Relaxed structures: Ti5Zn4Al

Films of Ti5Zn4Al were cut with (110) or (101) faces. Each has the bulk's composition, and bare surfaces. Indices refer to the conventional cell of the ordered crystal (P4/mmm). On the tetragonal axes of the simpler crystal in which Al and Zn aren't told apart, (110) is of the type {110} and (101) is of the type {501}. The in-plane lattice was held at the bulk's, and all atoms relaxed.

Ti5Zn4Al (P4/mmm), spin-polarized, relaxed in r2SCAN:
{"group": "P4/mmm", "cell": {"a": 2.815, "c": 19.588}, "sites": [["Al", "1d", 0.5, 0.5, 0.5], ["Ti", "1a", 0, 0, 0], ["Ti", "2g", 0, 0, 0.1973], ["Ti", "2g", 0, 0, 0.3949], ["Zn", "2h", 0.5, 0.5, 0.0986], ["Zn", "2h", 0.5, 0.5, 0.2963]]}

The (110) surface of Ti5Zn4Al (P4/mmm), 7.9 Å film, spin-polarized, relaxed in r2SCAN:
40
Lattice="19.5879 0 0 0 3.9807 0 0 0 18.9371" pbc="T T F"
Zn 1.936 0 6.54
Al 9.794 0 6.465
Zn 17.652 0 6.54
Ti 0 1.99 6.545
Ti 7.773 1.99 6.537
Ti 11.815 1.99 6.537
Zn 5.821 0 6.579
Zn 13.767 0 6.579
Ti 3.881 1.99 6.555
Ti 15.707 1.99 6.555
Ti 0 0 8.42
Ti 3.87 0 8.424
Ti 7.796 0 8.425
Ti 11.791 0 8.425
Ti 15.718 0 8.424
Al 9.794 1.99 8.446
Zn 1.935 1.99 8.514
Zn 5.827 1.99 8.52
Zn 13.761 1.99 8.52
Zn 17.653 1.99 8.514
Zn 1.935 0 10.423
Zn 5.827 0 10.417
Zn 13.761 0 10.417
Zn 17.653 0 10.423
Al 9.794 0 10.491
Ti 0 1.99 10.517
Ti 3.87 1.99 10.513
Ti 7.796 1.99 10.512
Ti 11.791 1.99 10.512
Ti 15.718 1.99 10.513
Ti 0 0 12.392
Ti 3.881 0 12.383
Ti 7.773 0 12.4
Ti 11.815 0 12.4
Ti 15.707 0 12.383
Zn 1.936 1.99 12.397
Zn 5.821 1.99 12.358
Zn 13.767 1.99 12.358
Zn 17.652 1.99 12.397
Al 9.794 1.99 12.472

The (101) surface of Ti5Zn4Al (P4/mmm), 8.3 Å film, spin-polarized, relaxed in r2SCAN:
30
Lattice="19.7891 0 0 0 2.8148 0 0 0 20.76" pbc="T T F"
Ti 11.604 0 6.555
Zn 1.929 1.407 6.654
Ti 15.428 0 7.032
Zn 5.5 1.407 7.128
Al 9.27 1.407 7.449
Ti 19.529 0 7.662
Zn 13.328 1.407 8.089
Ti 3.517 0 8.331
Zn 17.284 1.407 8.57
Ti 7.223 0 8.752
Ti 11.156 0 9.141
Zn 1.334 1.407 9.43
Ti 15.124 0 9.668
Zn 5.177 1.407 10.047
Ti 18.962 0 10.38
Al 9.067 1.407 10.38
Zn 12.957 1.407 10.713
Ti 3.01 0 11.092
Zn 16.8 1.407 11.33
Ti 6.978 0 11.619
Ti 10.911 0 12.008
Zn 0.851 1.407 12.19
Ti 14.617 0 12.429
Zn 4.807 1.407 12.671
Ti 18.394 0 13.098
Al 8.864 1.407 13.311
Zn 12.634 1.407 13.632
Ti 2.706 0 13.728
Zn 16.205 1.407 14.106
Ti 6.53 0 14.205

The (101) surface of Ti5Zn4Al (P4/mmm), 8.3 Å film, spin-polarized, relaxed in PBEsol:
30
Lattice="19.3566 0 0 0 2.7988 0 0 0 20.76" pbc="T T F"
Ti 11.11 0 6.498
Zn 2.109 1.399 6.762
Ti 15.233 0 6.972
Zn 5.361 1.399 7.189
Al 8.878 1.399 7.455
Ti 19.281 0 7.719
Zn 13.029 1.399 7.825
Ti 3.526 0 8.543
Zn 17.024 1.399 8.475
Ti 6.948 0 8.914
Ti 10.86 0 9.014
Ti 14.833 0 9.456
Zn 1.373 1.399 9.526
Zn 5.041 1.399 10.296
Ti 18.547 0 10.38
Al 8.869 1.399 10.38
Zn 12.697 1.399 10.464
Zn 16.364 1.399 11.234
Ti 2.905 0 11.304
Ti 6.878 0 11.746
Ti 10.79 0 11.846
Ti 14.211 0 12.217
Zn 0.714 1.399 12.285
Zn 4.709 1.399 12.935
Ti 17.813 0 13.041
Al 8.86 1.399 13.305
Zn 12.376 1.399 13.571
Ti 2.505 0 13.788
Zn 15.628 1.399 13.998
Ti 6.628 0 14.262
